Computed properties of WTi2SiC4 (Pm)

The starting structure is that of SiC (P6_3mc), with 1/2 of the Si replaced by Ti and 1/4 of the Si replaced by W in one ordered arrangement.

Structure relaxed by r2SCAN in our DFT code. Relaxed separately: the hybrid HSE06 (our DFT code) and PBEsol (our DFT code).

Computing times, on virtual CPUs of a shared AMD EPYC server
Method | k-points | One run
r2SCAN (our DFT code) | 5×10×3 | 1.9 min on 1 CPU
r2SCAN (VASP) | 5×10×3 | not given
PBEsol (our DFT code) | 5×10×3 | 79 s on 1 CPU
r2SCAN+SOC (our DFT code) | 5×10×3 | 2.3 min on 2 CPUs
MN15-L (VASP) | 5×10×3 | not given
HSE06 (our DFT code) | 5×10×3 | 85 s on 6 CPUs
One run is the wall time to compute the 16-atom cell from scratch, at fixed geometry with those k-points, plus any analysis of its bands, orbitals and charges, which differs between methods.

The formation energy's elemental references include diamond-cubic C. HSE06 tends to make a metal's bands too wide and its moments too large, so a GGA is often nearer to measurement. The density of states is a broadened average over interpolated bands, and can be 20% or more from the value at the Fermi level itself.

The crystal is monoclinic (Pm). Its primitive cell in POSCAR format:
WTi2SiC4
1.0
5.7608 0 -0.0719
0 3.2241 0
-0.1329 0 10.6285
C Si Ti W
8 2 4 2
Direct
0.6912 0 0.2597
0.8163 0.5 0.7512
0.0213 0 0.4904
0.9931 0 0.9972
0.157 0.5 0.2559
0.3097 0 0.7314
0.5032 0.5 0.5084
0.4966 0.5 0.0091
0.0104 0 0.3085
0.3385 0 0.5561
0.6716 0 0.0656
0.1663 0.5 0.06
0.505 0.5 0.3058
0.4789 0.5 0.8152
0.8392 0.5 0.5691
0.0018 0 0.8122

Method | Formation energy (eV/atom) | Volume per atom (Å³) | Density of states within 0.4 eV of E_F (states/eV per atom)
r2SCAN | −0.080 | 12.34 | 0.32
HSE06 | 0.011 | 12.20 | 0.21
PBEsol | 0.061 | 12.16 | 0.36

It has no band gap in r2SCAN, and the states at the Fermi level are mainly Ti d and W d. It has none in HSE06 either. The machine-learned potential MACE-MPA-0 has no result, as it relaxes the crystal to another structure.